Relaxed structures: GeSi3C3Sn

In GeSi3C3Sn, every Ge atom was replaced by Hf or Pb. Each began in the structure of GeSi3C3Sn, and the atoms and the lattice relaxed within its symmetry.

PbSi3C3Sn (P3m1), unstable to distortion according to a learned potential, relaxed in rev-vdW-DF2 (VASP):
{"group": "P3m1", "cell": {"a": 3.176, "c": 28.589}, "sites": [["C", "1a", 0, 0, 0.3598], ["C", "1a", 0, 0, 0.5365], ["C", "1a", 0, 0, 0.8561], ["C", "1c", "2/3", "1/3", 0.2715], ["C", "1c", "2/3", "1/3", 0.448], ["C", "1c", "2/3", "1/3", 0.9686], ["Pb", "1a", 0, 0, 0.0877], ["Pb", "1c", "2/3", "1/3", 0.6559], ["Si", "1a", 0, 0, 0.293], ["Si", "1a", 0, 0, 0.4697], ["Si", "1a", 0, 0, 0.9893], ["Si", "1c", "2/3", "1/3", 0.2046], ["Si", "1c", "2/3", "1/3", 0.3813], ["Si", "1c", "2/3", "1/3", 0.5581], ["Sn", "1a", 0, 0, 0.7796], ["Sn", "1c", "2/3", "1/3", 0.8905]]}

PbSi3C3Sn (P3m1), held on the lattice of GeSi3C3Sn, relaxed in rev-vdW-DF2 (VASP):
{"group": "P3m1", "cell": {"a": 3.218, "c": 25.398}, "sites": [["C", "1a", 0, 0, 0.3546], ["C", "1a", 0, 0, 0.544], ["C", "1a", 0, 0, 0.8586], ["C", "1c", "2/3", "1/3", 0.2607], ["C", "1c", "2/3", "1/3", 0.4491], ["C", "1c", "2/3", "1/3", 0.9773], ["Pb", "1a", 0, 0, 0.0978], ["Pb", "1c", "2/3", "1/3", 0.6676], ["Si", "1a", 0, 0, 0.2815], ["Si", "1a", 0, 0, 0.4708], ["Si", "1a", 0, 0, 0.9945], ["Si", "1c", "2/3", "1/3", 0.1874], ["Si", "1c", "2/3", "1/3", 0.3761], ["Si", "1c", "2/3", "1/3", 0.5651], ["Sn", "1a", 0, 0, 0.7744], ["Sn", "1c", "2/3", "1/3", 0.8906]]}
